Relaxed structures: HfTa3V8

One point defect at a time was put into HfTa3V8: Ta-on-V antisite (site 3 of 4); Ta vacancy (next to 1 Hf, 3 Ta and 12 V); V-on-Ta antisite (next to 1 Hf, 3 Ta and 12 V). The perfect cell has 36 atoms. Its lattice was held, and the atoms relaxed.

HfTa3V8 (P3m1), relaxed in PBEsol:
{"group": "P3m1", "cell": {"a": 5.046, "c": 8.08}, "sites": [["Hf", "1a", 0, 0, 0.9999], ["Ta", "1a", 0, 0, 0.3782], ["Ta", "1c", "2/3", "1/3", 0.4999], ["Ta", "1c", "2/3", "1/3", 0.8711], ["V", "1b", "1/3", "2/3", 0.4376], ["V", "1b", "1/3", "2/3", 0.9367], ["V", "3d", 0.1638, 0.3275, 0.6835], ["V", "3d", 0.5036, 0.0072, 0.1904]]}

A neutral Ta-on-V antisite (site 3 of 4) in HfTa3V8 (P3m1), 36-atom cell, relaxed in r2SCAN:
36
Lattice="0 0 -8.1128 7.6378 4.4097 0 7.6378 -4.4097 0" pbc="T T T"
V 6.323 -2.194 -6.565
Ta 8.875 -2.184 -6.583
V 2.578 -0.075 -6.566
V 7.608 0.03 -6.565
V 12.723 -0.025 -6.564
V 3.9 2.214 -6.566
V 6.334 2.227 -6.566
V 8.929 2.223 -6.564
V 11.423 2.221 -6.566
Ta 5.09 0.001 -5.035
Ta 10.193 0.014 -5.028
Ta 7.631 4.395 -5.028
V 7.637 1.477 -4.552
V 12.723 1.467 -4.552
V 2.574 1.453 -4.53
Ta 5.095 2.939 -4.052
Ta 10.186 2.938 -4.052
Ta 7.623 -1.461 -4.039
V 5.092 -1.443 -2.569
V 10.185 -1.44 -2.571
V 1.248 0.719 -2.571
V 3.841 0.722 -2.568
V 6.341 0.721 -2.569
V 8.94 0.722 -2.569
V 11.438 0.724 -2.568
V 14.029 0.716 -2.569
V 7.638 2.961 -2.568
Ta 7.624 -1.462 -1.067
Ta 2.549 -1.471 -1.05
Ta 5.095 2.938 -1.05
V 2.579 1.451 -0.551
V 7.637 1.476 -0.521
V 12.724 1.468 -0.521
Hf 5.093 -0.001 -0.007
Hf 10.195 0.016 -0.017
Hf 7.63 4.392 -0.017

A neutral Ta-on-V antisite (site 3 of 4) in HfTa3V8 (P3m1), 36-atom cell, relaxed in PBEsol:
36
Lattice="0 0 -8.0801 7.5691 4.37 0 7.5691 -4.37 0" pbc="T T T"
Ta 8.795 -2.164 -6.556
V 6.263 -2.174 -6.539
V 2.554 -0.073 -6.54
V 7.537 0.033 -6.539
V 12.608 -0.028 -6.54
V 3.863 2.194 -6.54
V 6.28 2.209 -6.541
V 8.851 2.205 -6.54
V 11.319 2.197 -6.541
Ta 5.044 0.001 -5.018
Ta 10.101 0.014 -5.011
Ta 7.562 4.355 -5.011
V 2.552 1.44 -4.51
V 7.569 1.464 -4.535
V 12.609 1.454 -4.535
Ta 7.554 -1.448 -4.021
Ta 5.05 2.913 -4.034
Ta 10.095 2.91 -4.034
V 5.046 -1.431 -2.556
V 10.095 -1.428 -2.558
V 1.238 0.712 -2.558
V 3.808 0.715 -2.555
V 6.285 0.716 -2.556
V 8.857 0.716 -2.556
V 11.337 0.717 -2.556
V 13.901 0.712 -2.556
V 7.57 2.934 -2.556
Ta 7.555 -1.449 -1.062
Ta 2.527 -1.459 -1.047
Ta 5.05 2.912 -1.047
V 2.556 1.438 -0.55
V 7.568 1.464 -0.519
V 12.609 1.454 -0.519
Hf 5.047 0 -0.006
Hf 10.103 0.016 -0.017
Hf 7.561 4.353 -0.017

A neutral Ta vacancy (next to 1 Hf, 3 Ta and 12 V) in HfTa3V8 (P3m1), 36-atom cell, relaxed in r2SCAN:
{"group": "P31m", "cell": {"a": 8.819, "c": 8.113}, "sites": [["Hf", "1a", 0, 0, 0.0047], ["Hf", "2b", "1/3", "2/3", 0.996], ["Ta", "2b", "1/3", "2/3", 0.3776], ["Ta", "3c", 0, 0.66, 0.5016], ["Ta", "3c", 0, 0.6675, 0.8715], ["V", "3c", 0, 0.1618, 0.6914], ["V", "3c", 0, 0.3333, 0.937], ["V", "3c", 0, 0.3365, 0.4367], ["V", "3c", 0, 0.5099, 0.1881], ["V", "6d", 0.1689, 0.5001, 0.6806], ["V", "6d", 0.172, 0.3441, 0.1905]]}

A neutral Ta vacancy (next to 1 Hf, 3 Ta and 12 V) in HfTa3V8 (P3m1), 36-atom cell, relaxed in PBEsol:
{"group": "P31m", "cell": {"a": 8.74, "c": 8.08}, "sites": [["Hf", "1a", 0, 0, 0.0027], ["Hf", "2b", "1/3", "2/3", 0.9977], ["Ta", "2b", "1/3", "2/3", 0.3781], ["Ta", "3c", 0, 0.6605, 0.5016], ["Ta", "3c", 0, 0.6669, 0.871], ["V", "3c", 0, 0.1617, 0.688], ["V", "3c", 0, 0.3329, 0.9368], ["V", "3c", 0, 0.3338, 0.4368], ["V", "3c", 0, 0.5077, 0.1886], ["V", "6d", 0.1685, 0.8282, 0.1905], ["V", "6d", 0.1686, 0.501, 0.6819]]}

A neutral V-on-Ta antisite (next to 1 Hf, 3 Ta and 12 V) in HfTa3V8 (P3m1), 36-atom cell, relaxed in r2SCAN:
{"group": "P31m", "cell": {"a": 8.819, "c": 8.113}, "sites": [["Hf", "1a", 0, 0, 0.0014], ["Hf", "2b", "1/3", "2/3", 0.0005], ["Ta", "2b", "1/3", "2/3", 0.3786], ["Ta", "3c", 0, 0.6671, 0.871], ["Ta", "3c", 0, 0.6678, 0.499], ["V", "1a", 0, 0, 0.3811], ["V", "3c", 0, 0.1625, 0.6802], ["V", "3c", 0, 0.3314, 0.4374], ["V", "3c", 0, 0.3326, 0.937], ["V", "3c", 0, 0.5025, 0.1909], ["V", "6d", 0.1609, 0.8304, 0.192], ["V", "6d", 0.1694, 0.5027, 0.6828]]}

A neutral V-on-Ta antisite (next to 1 Hf, 3 Ta and 12 V) in HfTa3V8 (P3m1), 36-atom cell, relaxed in PBEsol:
{"group": "P31m", "cell": {"a": 8.74, "c": 8.08}, "sites": [["Hf", "1a", 0, 0, 0.0017], ["Hf", "2b", "1/3", "2/3", 0.0005], ["Ta", "2b", "1/3", "2/3", 0.3782], ["Ta", "3c", 0, 0.6672, 0.8709], ["Ta", "3c", 0, 0.6681, 0.4991], ["V", "1a", 0, 0, 0.3804], ["V", "3c", 0, 0.1626, 0.6806], ["V", "3c", 0, 0.3314, 0.4373], ["V", "3c", 0, 0.3327, 0.9369], ["V", "3c", 0, 0.5027, 0.1908], ["V", "6d", 0.1612, 0.8305, 0.1918], ["V", "6d", 0.1693, 0.5026, 0.683]]}
